Crystal record: In2GaAlSbAs3 (P1)

In2GaAlSbAs3 was derived from In2GaAlAs4 (I-4; itself made from GaAs by substitution) by replacing 25% of the As by Sb in an ordered pattern.

Method
Structure relaxed by HSE06 in our DFT code. Also run on that structure: r2SCAN+SOC (our DFT code). Relaxed separately: r2SCAN (our DFT code).

Computing times, on virtual CPUs of a shared AMD EPYC server
Method | k-points | One run
HSE06 (our DFT code) | 3×3×3 | 2.1 min on 1 CPU
r2SCAN (our DFT code) | 6×6×6 | 4.3 min on 1 CPU
r2SCAN+SOC (our DFT code) | 6×6×6 | 3.2 min on 4 CPUs
One run is the wall time to compute the 8-atom cell from scratch, at fixed geometry with those k-points, plus any analysis of its bands, orbitals and charges, which differs between methods. Semilocal runs correct the energies, forces and stresses of HSE06 (our DFT code) for a coarse k-mesh, and a single run's time leaves them out.

The HSE06 k-mesh is coarse, which can put its gap about 0.05 eV off. A review of the runs doubts the band gap from LDA (GPAW), as the result may owe much to the strain of another method's geometry.

Properties
Band gap (eV): HSE06 gives 0.90, r2SCAN gives 0.61, r2SCAN+SOC gives 0.50
Formation energy (eV/atom): HSE06 gives −0.381, r2SCAN gives −0.392
Volume per atom (Å³): HSE06 gives 27.02, r2SCAN gives 26.99
Harmonic-mean electron mass (m_e): r2SCAN gives 0.047

In HSE06 the gap is direct. Local-orbital rev-vdW-DF2 in the program CP2K disagrees on the band gap, giving 0.00 eV. LDA in the program GPAW disagrees on the band gap, giving 0.02 eV.

Stability
At 0 K, HSE06 finds no imaginary vibration at the zone centre. Its HSE06 energy of mixing from In2GaAlAs4 and In2GaAlSb4 in the I-4 structure is +16 meV/atom.

Structure
data_In2GaAlSbAs3
_symmetry_space_group_name_H-M 'P1'
_symmetry_Int_Tables_number 1
_cell_length_a 6.014
_cell_length_b 6.017
_cell_length_c 7.315
_cell_angle_alpha 66.07
_cell_angle_beta 65.75
_cell_angle_gamma 89.99
loop_
_atom_site_label
_atom_site_fract_x
_atom_site_fract_y
_atom_site_fract_z
Al1 0.4831 0.4818 0.011
Ga1 0.7445 0.2663 0.4908
Sb1 0.8497 0.8746 0.7505
As1 0.3994 0.3757 0.7499
As2 0.1239 0.6018 0.2496
As3 0.6248 0.1486 0.2495
In1 0.0092 0.0075 0.0061
In2 0.2655 0.7437 0.4927